Relaxed structures: Rb2Na2Pb4SbAs3

Biaxial strain was applied to Rb2Na2Pb4SbAs3 in the (001) plane. Positive strain is tensile. Indices refer to the conventional cell of the ordered crystal (Cm). The atoms and the rest of the lattice relaxed, so that the only stress is the imposed one.

Rb2Na2Pb4SbAs3 (Cm), relaxed in HSE06:
{"group": "Cm", "cell": {"a": 25.536, "b": 4.356, "c": 7.537, "beta": 106.98}, "sites": [["As", "2a", 0.0924, 0, 0.426], ["As", "2a", 0.0961, 0.5, 0.9299], ["As", "2a", 0.3179, 0.5, 0.8183], ["Na", "2a", 0.2417, 0.5, 0.0598], ["Na", "2a", 0.2463, 0, 0.5944], ["Pb", "2a", 0.1481, 0, 0.8097], ["Pb", "2a", 0.1485, 0.5, 0.32], ["Pb", "2a", 0.3762, 0, 0.0253], ["Pb", "2a", 0.3779, 0.5, 0.561], ["Rb", "2a", 0.0005, 0.5, 0.5041], ["Rb", "2a", 0.0037, 0, 0.0017], ["Sb", "2a", 0.3186, 0, 0.3177]]}

Rb2Na2Pb4SbAs3 (Cm), -1% biaxial strain in the (001) plane, relaxed in HSE06:
{"group": "Cm", "cell": {"a": 25.283, "b": 4.313, "c": 7.578, "beta": 106.89}, "sites": [["As", "2a", 0.0927, 0, 0.4251], ["As", "2a", 0.0959, 0.5, 0.9288], ["As", "2a", 0.3177, 0.5, 0.8194], ["Na", "2a", 0.2413, 0.5, 0.0592], ["Na", "2a", 0.246, 0, 0.594], ["Pb", "2a", 0.1485, 0, 0.8076], ["Pb", "2a", 0.1493, 0.5, 0.3173], ["Pb", "2a", 0.3766, 0, 0.027], ["Pb", "2a", 0.3782, 0.5, 0.5626], ["Rb", "2a", 0.0002, 0.5, 0.505], ["Rb", "2a", 0.0032, 0, 0.0034], ["Sb", "2a", 0.3183, 0, 0.3185]]}

Rb2Na2Pb4SbAs3 (Cm), -1% biaxial strain in the (001) plane, relaxed in PBEsol:
{"group": "Cm", "cell": {"a": 24.677, "b": 4.301, "c": 7.559, "beta": 107.31}, "sites": [["As", "2a", 0.0927, 0, 0.4249], ["As", "2a", 0.095, 0.5, 0.9284], ["As", "2a", 0.3166, 0.5, 0.8182], ["Na", "2a", 0.2409, 0.5, 0.0596], ["Na", "2a", 0.2449, 0, 0.5913], ["Pb", "2a", 0.1493, 0, 0.8097], ["Pb", "2a", 0.1506, 0.5, 0.3176], ["Pb", "2a", 0.3775, 0, 0.0267], ["Pb", "2a", 0.3795, 0.5, 0.5651], ["Rb", "2a", 0.0001, 0.5, 0.504], ["Rb", "2a", 0.0029, 0, 0.0043], ["Sb", "2a", 0.3181, 0, 0.3181]]}

Rb2Na2Pb4SbAs3 (Cm), -1% biaxial strain in the (001) plane, relaxed in r2SCAN:
{"group": "Cm", "cell": {"a": 24.933, "b": 4.331, "c": 7.618, "beta": 107.29}, "sites": [["As", "2a", 0.0932, 0, 0.4256], ["As", "2a", 0.0959, 0.5, 0.9287], ["As", "2a", 0.3168, 0.5, 0.8182], ["Na", "2a", 0.241, 0.5, 0.0591], ["Na", "2a", 0.2452, 0, 0.5925], ["Pb", "2a", 0.1494, 0, 0.8095], ["Pb", "2a", 0.1505, 0.5, 0.3178], ["Pb", "2a", 0.3769, 0, 0.0271], ["Pb", "2a", 0.3788, 0.5, 0.5639], ["Rb", "2a", 0.0027, 0, 0.0036], ["Rb", "2a", 0.4996, 0, 0.5035], ["Sb", "2a", 0.3179, 0, 0.3183]]}

Rb2Na2Pb4SbAs3 (Cm), +1% biaxial strain in the (001) plane, relaxed in HSE06:
{"group": "Cm", "cell": {"a": 25.737, "b": 4.4, "c": 7.502, "beta": 106.72}, "sites": [["As", "2a", 0.0923, 0, 0.7578], ["As", "2a", 0.0962, 0.5, 0.2616], ["As", "2a", 0.3181, 0.5, 0.8184], ["Na", "2a", 0.242, 0.5, 0.424], ["Na", "2a", 0.2468, 0, 0.8983], ["Pb", "2a", 0.1477, 0, 0.4834], ["Pb", "2a", 0.1479, 0.5, 0.9733], ["Pb", "2a", 0.3758, 0, 0.7276], ["Pb", "2a", 0.3774, 0.5, 0.1952], ["Rb", "2a", 0.0009, 0.5, 0.4992], ["Rb", "2a", 0.0042, 0, 0.0086], ["Sb", "2a", 0.3187, 0, 0.3204]]}

Rb2Na2Pb4SbAs3 (Cm), +1% biaxial strain in the (001) plane, relaxed in PBEsol:
{"group": "Cm", "cell": {"a": 25.135, "b": 4.388, "c": 7.467, "beta": 107.11}, "sites": [["As", "2a", 0.1831, 0, 0.1825], ["As", "2a", 0.4046, 0, 0.7399], ["As", "2a", 0.4078, 0.5, 0.2428], ["Na", "2a", 0.2546, 0.5, 0.101], ["Na", "2a", 0.2587, 0, 0.5788], ["Pb", "2a", 0.1212, 0, 0.8043], ["Pb", "2a", 0.1231, 0.5, 0.2677], ["Pb", "2a", 0.3509, 0, 0.0254], ["Pb", "2a", 0.3514, 0.5, 0.5173], ["Rb", "2a", 0.4961, 0.5, 0.993], ["Rb", "2a", 0.4995, 0, 0.5012], ["Sb", "2a", 0.1811, 0.5, 0.6782]]}

Rb2Na2Pb4SbAs3 (Cm), +1% biaxial strain in the (001) plane, relaxed in r2SCAN:
{"group": "Cm", "cell": {"a": 25.39, "b": 4.419, "c": 7.531, "beta": 107.06}, "sites": [["As", "2a", 0.0927, 0, 0.7581], ["As", "2a", 0.0963, 0.5, 0.2614], ["As", "2a", 0.3174, 0.5, 0.8182], ["Na", "2a", 0.2414, 0.5, 0.4235], ["Na", "2a", 0.246, 0, 0.8978], ["Pb", "2a", 0.1486, 0, 0.4837], ["Pb", "2a", 0.1491, 0.5, 0.9749], ["Pb", "2a", 0.3764, 0, 0.7286], ["Pb", "2a", 0.378, 0.5, 0.1963], ["Rb", "2a", 0.0002, 0.5, 0.4986], ["Rb", "2a", 0.0036, 0, 0.007], ["Sb", "2a", 0.3181, 0, 0.3201]]}

Rb2Na2Pb4SbAs3 (Cm), +2% biaxial strain in the (001) plane, relaxed in HSE06:
{"group": "Cm", "cell": {"a": 25.882, "b": 4.443, "c": 7.469, "beta": 106.09}, "sites": [["As", "2a", 0.1819, 0, 0.1808], ["As", "2a", 0.4037, 0, 0.7388], ["As", "2a", 0.4079, 0.5, 0.2433], ["Na", "2a", 0.2529, 0.5, 0.1015], ["Na", "2a", 0.2576, 0, 0.5756], ["Pb", "2a", 0.123, 0, 0.8048], ["Pb", "2a", 0.1247, 0.5, 0.2723], ["Pb", "2a", 0.3527, 0.5, 0.5195], ["Pb", "2a", 0.3528, 0, 0.0305], ["Rb", "2a", 0.4951, 0.5, 0.988], ["Rb", "2a", 0.4986, 0, 0.4983], ["Sb", "2a", 0.1813, 0.5, 0.6789]]}

Rb2Na2Pb4SbAs3 (Cm), +2% biaxial strain in the (001) plane, relaxed in PBEsol:
{"group": "Cm", "cell": {"a": 25.285, "b": 4.432, "c": 7.425, "beta": 106.51}, "sites": [["As", "2a", 0.183, 0, 0.1813], ["As", "2a", 0.4044, 0, 0.7404], ["As", "2a", 0.408, 0.5, 0.2441], ["Na", "2a", 0.2543, 0.5, 0.1009], ["Na", "2a", 0.2584, 0, 0.579], ["Pb", "2a", 0.1216, 0, 0.8037], ["Pb", "2a", 0.1235, 0.5, 0.2666], ["Pb", "2a", 0.3516, 0, 0.0298], ["Pb", "2a", 0.3517, 0.5, 0.5205], ["Rb", "2a", 0.4955, 0.5, 0.9898], ["Rb", "2a", 0.4992, 0, 0.4992], ["Sb", "2a", 0.1809, 0.5, 0.6769]]}

Rb2Na2Pb4SbAs3 (Cm), +2% biaxial strain in the (001) plane, relaxed in r2SCAN:
{"group": "Cm", "cell": {"a": 25.542, "b": 4.463, "c": 7.494, "beta": 106.47}, "sites": [["As", "2a", 0.0925, 0, 0.7568], ["As", "2a", 0.0964, 0.5, 0.2608], ["As", "2a", 0.3176, 0.5, 0.8193], ["Na", "2a", 0.2417, 0.5, 0.4237], ["Na", "2a", 0.2464, 0, 0.8979], ["Pb", "2a", 0.1483, 0, 0.4809], ["Pb", "2a", 0.1484, 0.5, 0.9708], ["Pb", "2a", 0.3759, 0, 0.7292], ["Pb", "2a", 0.3776, 0.5, 0.1967], ["Rb", "2a", 0.0006, 0.5, 0.5005], ["Rb", "2a", 0.0042, 0, 0.0101], ["Sb", "2a", 0.3183, 0, 0.3212]]}

Rb2Na2Pb4SbAs3 (Cm), +2% biaxial strain in the (001) plane, other dimensions held, relaxed in HSE06:
{"group": "Cm", "cell": {"a": 25.935, "b": 4.443, "c": 7.551, "beta": 106.47}, "sites": [["As", "2a", 0.1823, 0, 0.1815], ["As", "2a", 0.4036, 0, 0.738], ["As", "2a", 0.4075, 0.5, 0.2422], ["Na", "2a", 0.2529, 0.5, 0.1011], ["Na", "2a", 0.2575, 0, 0.5753], ["Pb", "2a", 0.1234, 0, 0.8065], ["Pb", "2a", 0.1253, 0.5, 0.2737], ["Pb", "2a", 0.3528, 0, 0.028], ["Pb", "2a", 0.3528, 0.5, 0.5179], ["Rb", "2a", 0.4947, 0.5, 0.9891], ["Rb", "2a", 0.498, 0, 0.4989], ["Sb", "2a", 0.1813, 0.5, 0.68]]}

Rb2Na2Pb4SbAs3 (Cm), +2% biaxial strain in the (001) plane, other dimensions held, relaxed in PBEsol:
{"group": "Cm", "cell": {"a": 25.315, "b": 4.432, "c": 7.524, "beta": 106.85}, "sites": [["As", "2a", 0.1835, 0, 0.1826], ["As", "2a", 0.4042, 0, 0.7391], ["As", "2a", 0.4075, 0.5, 0.2425], ["Na", "2a", 0.2544, 0.5, 0.1002], ["Na", "2a", 0.2583, 0, 0.5785], ["Pb", "2a", 0.122, 0, 0.8064], ["Pb", "2a", 0.1242, 0.5, 0.2691], ["Pb", "2a", 0.3516, 0, 0.0267], ["Pb", "2a", 0.3518, 0.5, 0.5184], ["Rb", "2a", 0.4951, 0.5, 0.9906], ["Rb", "2a", 0.4987, 0, 0.4995], ["Sb", "2a", 0.1809, 0.5, 0.6784]]}

Rb2Na2Pb4SbAs3 (Cm), +2% biaxial strain in the (001) plane, other dimensions held, relaxed in r2SCAN:
{"group": "Cm", "cell": {"a": 25.567, "b": 4.463, "c": 7.586, "beta": 106.77}, "sites": [["As", "2a", 0.0929, 0, 0.7582], ["As", "2a", 0.0966, 0.5, 0.262], ["As", "2a", 0.3171, 0.5, 0.8179], ["Na", "2a", 0.2418, 0.5, 0.4239], ["Na", "2a", 0.2463, 0, 0.8986], ["Pb", "2a", 0.1482, 0, 0.4827], ["Pb", "2a", 0.1484, 0.5, 0.9734], ["Pb", "2a", 0.3754, 0, 0.7273], ["Pb", "2a", 0.3772, 0.5, 0.1941], ["Rb", "2a", 0.0011, 0.5, 0.5003], ["Rb", "2a", 0.0046, 0, 0.0094], ["Sb", "2a", 0.3182, 0, 0.3201]]}
